Crystal record: Na2InBO4 (I-4)

This crystal was built from Ag2AlBO4 (I-4) by replacing Ag by Na, then replacing Al by In.

We optimised the atoms and lattice with plane-wave PBEsol in VASP, keeping the symmetry. For comparison we relaxed it with the hybrid HSE06 (VASP), the machine-learned potential SevenNet-l3i5 and r2SCAN (VASP).

Computing times, on virtual CPUs of a shared Intel Xeon server
Method | k-points | One run
PBEsol (VASP) | 7×7×7 | not given
r2SCAN (VASP) | 7×7×7 | not given
TASK (GPAW) | 7×7×7 | 4 min on 2 CPUs
TASK (VASP) | 7×7×7 | not given
DD-r2SCANH (VASP) | 4×4×4 | not given
HSE06 (VASP) | 3×3×3 | not given
RPA@r2SCAN (VASP) | n/a | not given
SevenNet-l3i5 | n/a | under 1 s on 1 CPU
One run is the wall time to compute the 8-atom cell from scratch, at fixed geometry with those k-points, plus any analysis of its bands, orbitals and charges, which differs between methods. One run of DD-r2SCANH (VASP) leaves out the run for its permittivity. Semilocal runs correct the energies, forces and stresses of HSE06 (VASP) for a coarse k-mesh, and a single run's time leaves them out. The RPA's time for a cell covers about twenty starts of its program, on the primitive cell and several k-meshes, which count as one run.

The HSE06 k-mesh is coarse, which can put its gap about 0.05 eV off.

The crystal is tetragonal (I-4). Its primitive cell in extended XYZ format, in Å:
8
Lattice="-2.5413 2.5413 3.6814 2.5413 -2.5413 3.6814 2.5413 2.5413 -3.6814" pbc="T T T"
B 0 2.541 1.841
O 1.572 -0.82 4.725
O 1.721 0.969 -1.043
O 0.969 3.361 1.043
O 0.82 1.572 2.638
In 0 0 3.681
Na 0 0 0
Na 2.541 0 1.841

Na has 4 O at 2.23 to 2.46 Å; In has 4 O at 2.06 Å; B has 4 O at 1.50 Å.

Property | PBEsol | HSE06 | SevenNet-l3i5 | r2SCAN
Band gap (eV) | 2.39 | 4.12 | n/a | 3.04
Formation energy (eV/atom) | −1.903 | −1.914 | −1.834 | −2.046
Volume per atom (Å³) | 11.89 | 11.90 | 12.32 | 11.80
Mean static permittivity | 10.3 | n/a | n/a | n/a
Bulk modulus (GPa) | 87 | n/a | 82 | n/a
Harmonic-mean electron mass (m_e) | 0.405 | 0.431 | n/a | 0.430

In PBEsol the gap is indirect; the valence edge is mainly O p; the conduction edge is mainly O s, O p and In s. The hybrid DD-r2SCANH in the program VASP disagrees on the band gap, giving 5.61 eV.

At 0 K, PBEsol finds no imaginary vibration at the zone centre, though SevenNet-l3i5 finds a vibration that is very soft or unstable. The RPA's numerical error is about 5 meV per atom in a crystal with a clear gap and 15 in one without, or at times three times that, so it doesn't resolve smaller differences. In RPA@r2SCAN (VASP), at the PBEsol geometry and so with some strain energy, this crystal's formation energy from the elements is −2.058 eV/atom.